Crystal record: Sc3RhGaAl2Sn2 (Amm2)

This crystal was derived from Sc3RhGaAl2Ge2 (Amm2) by replacing Ge by Sn.

Our DFT code relaxed the cell in r2SCAN, with our DFT code's soft PAW datasets, plane waves to 500 eV, Gaussian smearing of 0.1 eV. A copy was also relaxed with the hybrid HSE06 (our DFT code) and PBEsol (our DFT code).

Computing times, on virtual CPUs of a shared AMD EPYC server
Method | k-points | One run
r2SCAN (our DFT code) | 8×6×6 | 2.1 min on 1 CPU
PBEsol (our DFT code) | 8×6×6 | 77 s on 1 CPU
LAK (VASP) | 8×6×6 | not given
HSE06 (our DFT code) | 8×6×6 | 64 s on 8 CPUs
PBEsol+DMFT (w2dynamics) | 8×6×6 | not given
One run is the wall time to compute the 9-atom cell from scratch, at fixed geometry with those k-points, plus any analysis of its bands, orbitals and charges, which differs between methods. DMFT's k-points and times are for primitive cells, which can have fewer atoms, and one run covers its bands and all the iterations of its loop.

HSE06 tends to make a metal's bands too wide and its moments too large, so a GGA is often nearer to measurement. The density of states is a broadened average over interpolated bands, and can be 20% or more from the value at the Fermi level itself.

The crystal is orthorhombic (Amm2). Its primitive cell in JSON:
{"lattice_angstrom": [[4.1523, 0.0, 0.0], [0.0, 6.0114, 3.4998], [0.0, -6.0114, 3.4998]], "species": ["Al", "Al", "Sc", "Sc", "Sc", "Ga", "Sn", "Sn", "Rh"], "fractional": [[0.5, 0.8118, 0.5876], [0.5, 0.5876, 0.8118], [0.0, 0.9787, 0.9787], [0.0, 0.5847, 0.1935], [0.0, 0.1935, 0.5847], [0.5, 0.36, 0.36], [0.5, 0.2529, 0.9184], [0.5, 0.9184, 0.2529], [0.0, 0.5907, 0.5907]]}

At 0 K, PBEsol finds no imaginary vibration at the zone centre.

Property | r2SCAN | HSE06 | PBEsol
Formation energy (eV/atom) | −0.754 | −0.807 | −0.731
Volume per atom (Å³) | 19.41 | 19.36 | 19.00
Bulk modulus (GPa) | 92 | n/a | 94
Density of states within 0.4 eV of E_F (states/eV per atom) | 0.35 | 0.27 | 0.38
Shear modulus (GPa) | 59 | n/a | 59
Debye temperature from elasticity (K) | 395 | n/a | 393

It has no band gap in r2SCAN, and the states at the Fermi level are mainly Sc d. It has none in HSE06 either. The machine-learned potential SevenNet-0 disagrees on the shear modulus, giving 16 GPa. Dynamical mean-field theory (PBEsol+DMFT in w2dynamics; U = 4.5 eV and J = 0.67 eV on Rh d) describes the paramagnet at 600 K. Such results depend on U and J. The paramagnet is a Fermi liquid. It has a mass enhancement of 1.0 and no large unscreened d moment.